Computed properties of LaNi2SiGe (I4mm)

This crystal was derived from LaNi2Ge2 (I4/mmm) by replacing 50% of the Ge by Si in an ordered pattern.

How was it computed?
We optimised the atoms and lattice with plane-wave PBEsol in Quantum ESPRESSO, keeping the symmetry. For comparison we relaxed it with the machine-learned potential SevenNet-0.

Computing times, on virtual CPUs of a shared server
Method | k-points | One run
PBEsol (Quantum ESPRESSO) | 10×10×10 | 2.6 min on 8 CPUs
r2SCAN (VASP) | 10×10×10 | not given
SevenNet-0 | n/a | under 1 s on 1 CPU
One run is the wall time to compute the 5-atom cell from scratch, at fixed geometry with those k-points, plus any analysis of its bands, orbitals and charges, which differs between methods.

The density of states is a broadened average over interpolated bands, and can be 20% or more from the value at the Fermi level itself. The properties listed below are for a state with no moment on Ni.

Where are the atoms?
Tetragonal, I4mm (No. 107), with a = 4.111 Å, c = 9.685 Å
Ni 4b (0, 1/2, 0.254)
Si 2a (0, 0, 0.363)
Ge 2a (0, 0, 0.630)
La 2a (0, 0, 0.999)

What does the calculation predict?
Method | Formation energy (eV/atom) | Volume per atom (Å³) | Bulk modulus (GPa) | Density of states at E_F (states/eV per atom)
PBEsol | −0.766 | 16.37 | n/a | 0.78
SevenNet-0 | −0.764 | 16.89 | 113 | n/a

It has no band gap in PBEsol.

What is known of its stability?
At 0 K, SevenNet-0 finds no imaginary vibration in a supercell of 80 atoms.